Relaxed structures: SrCaHgAs2

Films of SrCaHgAs2 were cut with (010), (100) or (110) faces. Each has the bulk's composition, and bare surfaces. Indices refer to the conventional cell of the ordered crystal (Cmc21). The in-plane lattice was held at the bulk's, and all atoms relaxed.

SrCaHgAs2 (Cmc21), relaxed in PBEsol:
{"group": "Cmc2_1", "cell": {"a": 4.352, "b": 17.012, "c": 6.947}, "sites": [["As", "4a", 0, 0.1747, 0.4652], ["As", "4a", 0, 0.4388, 0.4551], ["Ca", "4a", 0, 0.0256, 0.6707], ["Hg", "4a", 0, 0.4004, 0.8393], ["Sr", "4a", 0, 0.1978, 0.9961]]}

SrCaHgAs2 (Cmc21), relaxed in r2SCAN:
{"group": "Cmc2_1", "cell": {"a": 4.381, "b": 17.253, "c": 7.049}, "sites": [["As", "4a", 0, 0.1741, 0.0356], ["As", "4a", 0, 0.4395, 0.0422], ["Ca", "4a", 0, 0.0264, 0.8287], ["Hg", "4a", 0, 0.3996, 0.6628], ["Sr", "4a", 0, 0.1976, 0.5042]]}

The (010) surface of SrCaHgAs2 (Cmc21), 17.0 Å film, relaxed in HSE06:
20
Lattice="7.0691 0 0 0 4.3854 0 0 0 28.2323" pbc="T T F"
Sr 0.085 2.193 6.662
As 3.222 2.193 6.693
Hg 2.508 0 7.959
As 6.776 0 8.729
Ca 4.677 2.193 9.314
Ca 1.234 2.193 10.247
As 3.218 0 10.876
Hg 5.844 0 11.567
As 6.794 2.193 12.77
Sr 3.482 2.193 13.221
Sr 7.017 0 15.011
As 3.26 0 15.463
Hg 2.31 2.193 16.666
As 6.752 2.193 17.356
Ca 4.768 0 17.985
Ca 1.142 0 18.919
As 3.242 2.193 19.503
Hg 6.043 2.193 20.274
As 6.756 0 21.539
Sr 3.62 0 21.57

The (010) surface of SrCaHgAs2 (Cmc21), 17.0 Å film, relaxed in PBEsol:
20
Lattice="6.9464 0 0 0 4.3524 0 0 0 28.2323" pbc="T T F"
Sr 0.074 2.176 6.748
As 3.185 2.176 6.789
Hg 2.456 0 8.075
As 6.635 0 8.8
Ca 4.589 2.176 9.392
Ca 1.206 2.176 10.292
As 3.137 0 10.935
Hg 5.765 0 11.582
As 6.699 2.176 12.804
Sr 3.44 2.176 13.236
Sr 6.913 0 14.996
As 3.226 0 15.428
Hg 2.292 2.176 16.65
As 6.61 2.176 17.297
Ca 4.679 0 17.94
Ca 1.116 0 18.84
As 3.161 2.176 19.432
Hg 5.929 2.176 20.157
As 6.658 0 21.444
Sr 3.548 0 21.484

The (010) surface of SrCaHgAs2 (Cmc21), 17.0 Å film, relaxed in r2SCAN:
20
Lattice="7.048 0 0 0 4.3801 0 0 0 28.2323" pbc="T T F"
Sr 0.08 2.19 6.653
As 3.234 2.19 6.682
Hg 2.499 0 7.949
As 6.748 0 8.726
Ca 4.658 2.19 9.312
Ca 1.222 2.19 10.243
As 3.199 0 10.873
Hg 5.823 0 11.571
As 6.792 2.19 12.777
Sr 3.473 2.19 13.217
Sr 6.997 0 15.015
As 3.268 0 15.456
Hg 2.299 2.19 16.662
As 6.723 2.19 17.36
Ca 4.746 0 17.989
Ca 1.134 0 18.92
As 3.224 2.19 19.506
Hg 6.023 2.19 20.284
Sr 3.604 0 21.58
As 6.758 0 21.55

The (100) surface of SrCaHgAs2 (Cmc21), 8.7 Å film, relaxed in HSE06:
40
Lattice="7.0691 0 0 0 17.2444 0 0 0 19.5301" pbc="T T F"
As 6.512 6.235 6.208
As 2.977 11.01 6.208
As 6.739 1.194 6.468
As 3.205 16.05 6.468
Hg 2.268 1.25 6.576
Sr 3.646 5.171 6.586
Sr 0.111 12.074 6.586
Hg 5.803 15.994 6.576
Ca 1.318 8.368 6.811
Ca 4.853 8.877 6.811
As 3.263 3.052 8.545
Sr 0.077 3.511 8.454
Sr 3.611 13.734 8.454
As 6.798 14.193 8.545
Ca 4.748 0.583 8.711
As 3.266 7.42 8.733
As 6.801 9.825 8.733
Ca 1.214 16.662 8.711
Hg 6.002 6.71 8.755
Hg 2.468 10.534 8.755
As 6.801 1.202 10.797
Hg 2.468 1.912 10.776
Ca 1.214 8.04 10.819
Ca 4.748 9.205 10.819
Hg 6.002 15.332 10.776
As 3.266 16.042 10.797
As 6.798 5.57 10.985
As 3.263 11.674 10.985
Sr 3.611 5.112 11.076
Sr 0.077 12.133 11.076
Ca 4.853 0.254 12.719
Ca 1.318 16.99 12.719
Sr 0.111 3.452 12.944
Sr 3.646 13.793 12.944
Hg 5.803 7.372 12.954
Hg 2.268 9.873 12.954
As 3.205 7.428 13.062
As 6.739 9.816 13.062
As 2.977 2.387 13.322
As 6.512 14.857 13.322

The (100) surface of SrCaHgAs2 (Cmc21), 8.7 Å film, relaxed in PBEsol:
40
Lattice="6.9464 0 0 0 17.0125 0 0 0 19.5301" pbc="T T F"
As 6.421 6.107 6.237
As 2.948 10.906 6.237
As 6.605 1.146 6.489
As 3.132 15.866 6.489
Sr 3.539 5.103 6.591
Sr 0.066 11.91 6.591
Hg 2.249 1.325 6.661
Hg 5.722 15.687 6.661
Ca 1.295 8.264 6.802
Ca 4.768 8.749 6.802
Sr 0.054 3.482 8.443
Sr 3.527 13.531 8.443
As 3.25 3.053 8.592
As 6.723 13.96 8.592
Ca 4.663 0.566 8.708
As 3.196 7.333 8.743
As 6.669 9.68 8.743
Ca 1.19 16.447 8.708
Hg 5.912 6.68 8.763
Hg 2.439 10.333 8.763
As 6.669 1.174 10.787
Hg 2.439 1.827 10.767
Ca 1.19 7.94 10.822
Ca 4.663 9.072 10.822
Hg 5.912 15.186 10.767
As 3.196 15.839 10.787
As 6.723 5.453 10.938
As 3.25 11.559 10.938
Sr 3.527 5.024 11.087
Sr 0.054 11.988 11.087
Ca 4.768 0.242 12.728
Ca 1.295 16.77 12.728
Sr 0.066 3.403 12.939
Hg 5.722 7.181 12.869
Hg 2.249 9.832 12.869
Sr 3.539 13.609 12.939
As 3.132 7.36 13.041
As 6.605 9.653 13.041
As 2.948 2.4 13.293
As 6.421 14.613 13.293

The (100) surface of SrCaHgAs2 (Cmc21), 8.7 Å film, relaxed in r2SCAN:
40
Lattice="7.048 0 0 0 17.2573 0 0 0 19.5301" pbc="T T F"
As 6.51 6.235 6.208
As 2.986 11.023 6.208
As 6.706 1.184 6.473
As 3.182 16.073 6.473
Hg 2.258 1.272 6.608
Sr 3.615 5.174 6.564
Sr 0.091 12.083 6.564
Hg 5.782 15.985 6.608
Ca 1.319 8.382 6.836
Ca 4.843 8.876 6.836
Sr 0.072 3.512 8.447
Sr 3.596 13.745 8.447
As 3.28 3.072 8.552
As 6.804 14.185 8.552
Ca 4.726 0.581 8.716
As 3.253 7.412 8.739
As 6.777 9.845 8.739
Ca 1.202 16.676 8.716
Hg 5.988 6.689 8.752
Hg 2.464 10.569 8.752
As 6.777 1.216 10.791
Hg 2.464 1.94 10.778
Ca 1.202 8.048 10.814
Ca 4.726 9.209 10.814
Hg 5.988 15.317 10.778
As 3.253 16.041 10.791
As 6.804 5.557 10.978
As 3.28 11.701 10.978
Sr 3.596 5.116 11.083
Sr 0.072 12.141 11.083
Ca 4.843 0.247 12.695
Ca 1.319 17.01 12.695
Hg 5.782 7.357 12.922
Hg 2.258 9.901 12.922
Sr 0.091 3.454 12.966
Sr 3.615 13.803 12.966
As 3.182 7.444 13.057
As 6.706 9.813 13.057
As 2.986 2.394 13.322
As 6.51 14.863 13.322

The (110) surface of SrCaHgAs2 (Cmc21), 12.7 Å film, relaxed in HSE06:
30
Lattice="7.0691 0 0 0 8.8967 0 0 0 25.4343" pbc="T T F"
Ca 1.063 8.547 6.761
As 6.767 6.093 6.915
Sr 3.705 5.769 7.315
As 6.751 1.652 8.181
Hg 2.247 2.174 8.428
As 3.242 8.478 8.729
Hg 5.927 7.858 8.775
Sr 7.059 4.508 9.59
As 3.425 4.045 9.792
Ca 4.813 1.539 10.486
Ca 1.17 0.54 10.838
As 6.705 7.072 11.355
Sr 3.537 6.711 11.464
Hg 2.37 3.352 12.22
As 6.815 2.632 12.453
As 3.28 0.654 12.981
Hg 5.905 8.83 13.214
Sr 0.003 5.471 13.97
As 3.171 5.111 14.079
Ca 4.704 2.746 14.597
Ca 1.279 1.747 14.948
As 6.959 8.138 15.643
Sr 3.525 7.675 15.844
As 6.777 3.704 16.706
Hg 2.393 4.324 16.659
Hg 5.782 1.112 17.006
As 3.216 1.634 17.253
Sr 0.171 6.414 18.119
As 3.232 6.09 18.52
Ca 4.598 3.635 18.674

The (110) surface of SrCaHgAs2 (Cmc21), 12.7 Å film, relaxed in PBEsol:
30
Lattice="6.9464 0 0 0 8.7802 0 0 0 25.4343" pbc="T T F"
Ca 1.046 8.446 6.779
As 6.684 5.981 6.965
Sr 3.62 5.668 7.352
As 6.592 1.626 8.205
Hg 2.213 2.149 8.434
Hg 5.844 7.736 8.819
As 3.174 8.351 8.757
Sr 0.002 4.437 9.634
As 3.386 3.996 9.826
Ca 4.712 1.495 10.505
Ca 1.142 0.557 10.834
As 6.62 6.964 11.368
Sr 3.468 6.62 11.468
Hg 2.346 3.287 12.234
As 6.665 2.613 12.45
As 3.192 0.63 12.985
Hg 5.819 8.736 13.2
Sr 6.941 5.403 13.966
As 3.147 5.06 14.067
Ca 4.615 2.686 14.601
Ca 1.239 1.748 14.929
As 6.859 8.027 15.608
Sr 3.475 7.586 15.801
Hg 2.37 4.287 16.615
As 6.647 3.672 16.678
Hg 5.686 1.094 17.001
As 3.118 1.617 17.229
Sr 0.147 6.356 18.082
As 3.211 6.042 18.47
Ca 4.519 3.577 18.655

The (110) surface of SrCaHgAs2 (Cmc21), 12.7 Å film, relaxed in r2SCAN:
30
Lattice="7.048 0 0 0 8.9022 0 0 0 25.4343" pbc="T T F"
Ca 1.059 8.57 6.769
As 6.769 6.097 6.916
Sr 3.687 5.775 7.308
As 6.715 1.656 8.189
Hg 2.23 2.194 8.432
As 3.226 8.485 8.736
Hg 5.913 7.852 8.785
Sr 7.038 4.51 9.595
As 3.43 4.056 9.794
Ca 4.788 1.539 10.486
Ca 1.163 0.554 10.836
As 6.715 7.071 11.36
Sr 3.527 6.721 11.46
Hg 2.359 3.359 12.223
As 6.783 2.637 12.452
As 3.259 0.651 12.983
Hg 5.883 8.831 13.211
Sr 0.003 5.469 13.974
As 3.191 5.119 14.074
Ca 4.687 2.734 14.599
Ca 1.264 1.749 14.948
As 6.954 8.134 15.64
Sr 3.514 7.68 15.839
Hg 2.389 4.338 16.649
As 6.75 3.705 16.698
Hg 5.754 1.094 17.003
As 3.191 1.632 17.245
Sr 0.163 6.416 18.126
As 3.245 6.093 18.518
Ca 4.583 3.62 18.665
